Relaxed structures: Pd2GeSi

Films of Pd2GeSi with (100) faces were cut to different thicknesses. Each has the bulk's composition, and bare surfaces. Indices refer to the conventional cell of the ordered crystal (Pmn21). The in-plane lattice was held at the bulk's, and all atoms relaxed.

The (100) surface of Pd2GeSi (Pmn21), 6.9 Å film, relaxed in PBE (VASP):
16
Lattice="5.8151 0 0 0 6.2725 0 0 0 18.2069" pbc="T T F"
Ge 3.308 5.877 6.516
Pd 1.378 1.227 6.7
Pd 4.356 1.937 6.697
Si 0.401 3.428 6.762
Si 5.43 0.426 8.168
Ge 2.578 2.745 8.241
Pd 1.427 5.075 8.232
Pd 4.478 4.374 8.279
Pd 1.337 1.238 9.928
Pd 4.388 1.938 9.975
Si 0.385 3.563 10.039
Ge 3.237 5.881 9.966
Si 5.414 0.292 11.445
Pd 4.437 4.363 11.507
Pd 1.459 5.074 11.51
Ge 2.507 2.741 11.691
